Relaxed structures: VAs

Biaxial strain was applied to VAs in the (010) plane. Positive strain is tensile. The atoms and the rest of the lattice relaxed, so that the only stress is the imposed one.

VAs (Pnma), +1% biaxial strain in the (010) plane, relaxed in PBE (Quantum ESPRESSO):
{"group": "Pnma", "cell": {"a": 5.925, "b": 3.309, "c": 6.335}, "sites": [["As", "4c", 0.1943, 0.25, 0.4277], ["V", "4c", 0.0041, 0.25, 0.8171]]}

VAs (Pnma), +2% biaxial strain in the (010) plane, relaxed in PBE (Quantum ESPRESSO):
{"group": "Pnma", "cell": {"a": 5.984, "b": 3.276, "c": 6.397}, "sites": [["As", "4c", 0.1957, 0.25, 0.429], ["V", "4c", 0.0033, 0.25, 0.8167]]}

VAs (Pnma), +3% biaxial strain in the (010) plane, relaxed in PBE (Quantum ESPRESSO):
{"group": "Pnma", "cell": {"a": 6.043, "b": 3.245, "c": 6.46}, "sites": [["As", "4c", 0.1974, 0.25, 0.43], ["V", "4c", 0.0024, 0.25, 0.8161]]}

VAs (Pnma), +3% biaxial strain in the (010) plane, other dimensions held, relaxed in PBE (Quantum ESPRESSO):
{"group": "Pnma", "cell": {"a": 6.043, "b": 3.341, "c": 6.46}, "sites": [["As", "4c", 0.1989, 0.25, 0.4264], ["V", "4c", 0.0024, 0.25, 0.8164]]}
